Relaxed structures: WMoS2Te2

In WMoS2Te2, every Mo atom was replaced by Ti, Nb or Re. Each began in the structure of WMoS2Te2, and the atoms and the lattice relaxed within its symmetry.

WMoS2Te2 (P-6m2), relaxed in PBE+D3(BJ) (VASP):
{"group": "P-6m2", "cell": {"a": 3.307, "c": 12.98}, "sites": [["Mo", "1e", "2/3", "1/3", 0], ["S", "2i", "2/3", "1/3", 0.3826], ["Te", "2h", "1/3", "2/3", 0.146], ["W", "1d", "1/3", "2/3", 0.5]]}

WReS2Te2 (P-6m2), unstable to distortion according to a learned potential, relaxed in PBE+D3(BJ) (VASP):
{"group": "P-6m2", "cell": {"a": 3.242, "c": 13.143}, "sites": [["Re", "1e", "2/3", "1/3", 0], ["S", "2i", "2/3", "1/3", 0.3823], ["Te", "2h", "1/3", "2/3", 0.1491], ["W", "1d", "1/3", "2/3", 0.5]]}
